MgAcSnBr (R-3m)

This crystal was derived from MgAcGeBr (R-3m) by replacing Ge by Sn.

r2SCAN+D3(BJ): meta-GGA DFT (our DFT code), gave the structure
HSE06+D3(BJ): hybrid DFT (our DFT code), relaxed for itself
rVV10: plane-wave DFT (our DFT code), relaxed for itself

Computing times, on virtual CPUs of a shared Intel Xeon server
Method | k-points | One run
r2SCAN+D3(BJ) (our DFT code) | 6×6×6 | 2.2 min on 2 CPUs
rVV10 (our DFT code) | 6×6×6 | 3.2 min on 1 CPU
r2SCAN+D3(BJ)+SOC (our DFT code) | 6×6×6 | 7.9 min on 2 CPUs
RS-DDH (VASP) | 3×3×3 | not given
HSE06+D3(BJ) (our DFT code) | 4×4×4 | 3.5 min on 8 CPUs
One run is the wall time to compute the 8-atom cell from scratch, at fixed geometry with those k-points, plus any analysis of its bands, orbitals and charges, which differs between methods. One run of RS-DDH (VASP) leaves out the run for its permittivity. Semilocal runs correct the energies, forces and stresses of HSE06+D3(BJ) (our DFT code) for a coarse k-mesh, and a single run's time leaves them out.

Spin-orbit coupling is left out of the properties listed below, though the crystal holds Ac. The formation energy's elemental references include the Br2 molecule. HSE06+D3(BJ) (our DFT code): In tests on layered crystals, this functional made a layer's own lattice about 1% too small, and put the layers about 3% too close. The HSE06+D3(BJ) k-mesh is coarse, which can put its gap about 0.05 eV off.

The crystal is trigonal (R-3m). Its primitive cell in fractional coordinates:
a, b, c = 4.805, 4.805, 13.411 Å; α, β, γ = 100.32°, 100.32°, 60°
Mg 0.3082 0.3082 0.9247
Mg 0.6918 0.6918 0.0753
Sn 0.3825 0.3825 0.1475
Sn 0.6175 0.6175 0.8525
Br 0.1966 0.1966 0.5898
Br 0.8034 0.8034 0.4102
Ac 0.095 0.095 0.285
Ac 0.905 0.905 0.715

At 0 K, r2SCAN+D3(BJ) finds no imaginary vibration at the zone centre.

Band gap (eV): r2SCAN+D3(BJ) gives 0.85, HSE06+D3(BJ) gives 1.02, rVV10 gives 0.59
Formation energy (eV/atom): r2SCAN+D3(BJ) gives −1.253, rVV10 gives −1.086
Volume per atom (Å³): r2SCAN+D3(BJ) gives 32.79, HSE06+D3(BJ) gives 31.23, rVV10 gives 33.33
Bulk modulus (GPa): rVV10 gives 36
Harmonic-mean electron mass (m_e): r2SCAN+D3(BJ) gives 0.460, HSE06+D3(BJ) gives 0.444, rVV10 gives 0.475

In r2SCAN+D3(BJ) the gap is indirect; the valence edge is mainly Sn p and Ac d; the conduction edge is mainly Ac d. VdW-DF2 in the program VASP disagrees on the volume per atom, giving 36.00 Å³.